Relaxed structures: TiMo2Ga2

Films of TiMo2Ga2 with (100) faces were cut to different thicknesses. Each has the bulk's composition, and bare surfaces. Indices refer to the conventional cell of the ordered crystal (P4/mbm). The in-plane lattice was held at the bulk's, and all atoms relaxed.

The (100) surface of TiMo2Ga2 (P4/mbm), 6.7 Å film, relaxed in r2SCAN:
10
Lattice="6.6908 0 0 0 3.4209 0 0 0 18.6333" pbc="T T F"
Ga 2.601 0 6.59
Mo 4.642 1.71 6.791
Ti 6.558 0 7.592
Ga 4.126 0 8.623
Mo 2.146 1.71 8.712
Mo 5.491 1.71 9.921
Ga 0.781 0 10.01
Ti 3.212 0 11.041
Mo 1.297 1.71 11.842
Ga 5.946 0 12.044

The (100) surface of TiMo2Ga2 (P4/mbm), 6.7 Å film, relaxed in PBEsol:
10
Lattice="6.6602 0 0 0 3.3939 0 0 0 18.6333" pbc="T T F"
Ga 2.592 0 6.571
Mo 4.634 1.697 6.82
Ti 6.532 0 7.599
Ga 4.099 0 8.634
Mo 2.124 1.697 8.698
Mo 5.454 1.697 9.935
Ga 0.769 0 9.999
Ti 3.202 0 11.034
Mo 1.304 1.697 11.813
Ga 5.922 0 12.062

The (100) surface of TiMo2Ga2 (P4/mbm), 13.3 Å film, relaxed in r2SCAN:
20
Lattice="6.6908 0 0 0 3.4209 0 0 0 25.2935" pbc="T T F"
Ga 2.6 0 6.587
Mo 4.701 1.71 6.734
Ti 6.596 0 7.586
Ga 4.148 0 8.543
Mo 2.183 1.71 8.782
Mo 5.507 1.71 9.838
Ga 0.825 0 10.082
Ti 3.307 0 10.977
Ga 5.805 0 11.836
Mo 1.127 1.71 12.123
Mo 4.472 1.71 13.171
Ga 2.46 0 13.458
Ti 6.653 0 14.317
Ga 4.171 0 15.211
Mo 2.161 1.71 15.456
Mo 5.529 1.71 16.512
Ga 0.803 0 16.75
Ti 3.251 0 17.708
Mo 1.356 1.71 18.559
Ga 5.945 0 18.707

The (100) surface of TiMo2Ga2 (P4/mbm), 13.3 Å film, relaxed in PBEsol:
20
Lattice="6.6602 0 0 0 3.3939 0 0 0 25.2935" pbc="T T F"
Ga 2.617 0 6.558
Mo 4.711 1.697 6.781
Ti 6.585 0 7.621
Ga 4.109 0 8.566
Mo 2.13 1.697 8.725
Mo 5.457 1.697 9.866
Ga 0.826 0 10.087
Ti 3.296 0 10.989
Ga 5.777 0 11.846
Mo 1.123 1.697 12.112
Mo 4.453 1.697 13.181
Ga 2.447 0 13.448
Ti 6.626 0 14.305
Ga 4.156 0 15.206
Mo 2.127 1.697 15.428
Mo 5.46 1.697 16.568
Ga 0.779 0 16.728
Ti 3.255 0 17.672
Mo 1.381 1.697 18.513
Ga 5.947 0 18.736

The (100) surface of TiMo2Ga2 (P4/mbm), 16.7 Å film, relaxed in r2SCAN:
25
Lattice="6.6908 0 0 0 3.4209 0 0 0 28.6236" pbc="T T F"
Ga 2.63 0 6.582
Mo 4.735 1.71 6.726
Ti 6.634 0 7.574
Ga 4.189 0 8.534
Mo 2.229 1.71 8.788
Mo 5.548 1.71 9.828
Ga 0.861 0 10.074
Ti 3.34 0 10.965
Ga 5.842 0 11.825
Mo 1.159 1.71 12.119
Mo 4.512 1.71 13.154
Ga 2.488 0 13.451
Ti 0 0 14.312
Ga 4.203 0 15.172
Mo 2.179 1.71 15.469
Mo 5.532 1.71 16.505
Ga 0.849 0 16.798
Ti 3.351 0 17.659
Ga 5.83 0 18.549
Mo 1.143 1.71 18.796
Mo 4.462 1.71 19.836
Ga 2.502 0 20.089
Ti 0.057 0 21.049
Mo 1.956 1.71 21.898
Ga 4.061 0 22.042

The (100) surface of TiMo2Ga2 (P4/mbm), 16.7 Å film, relaxed in PBEsol:
25
Lattice="6.6602 0 0 0 3.3939 0 0 0 28.6236" pbc="T T F"
Ga 2.65 0 6.567
Mo 4.749 1.697 6.779
Ti 6.624 0 7.616
Ga 4.157 0 8.566
Mo 2.186 1.697 8.749
Mo 5.507 1.697 9.861
Ga 0.863 0 10.087
Ti 3.329 0 10.985
Ga 5.816 0 11.843
Mo 1.158 1.697 12.113
Mo 4.49 1.697 13.166
Ga 2.473 0 13.451
Ti 0 0 14.312
Ga 4.187 0 15.172
Mo 2.17 1.697 15.458
Mo 5.502 1.697 16.51
Ga 0.844 0 16.781
Ti 3.331 0 17.639
Ga 5.797 0 18.537
Mo 1.153 1.697 18.763
Mo 4.474 1.697 19.874
Ga 2.504 0 20.058
Ti 0.036 0 21.008
Mo 1.912 1.697 21.845
Ga 4.011 0 22.056
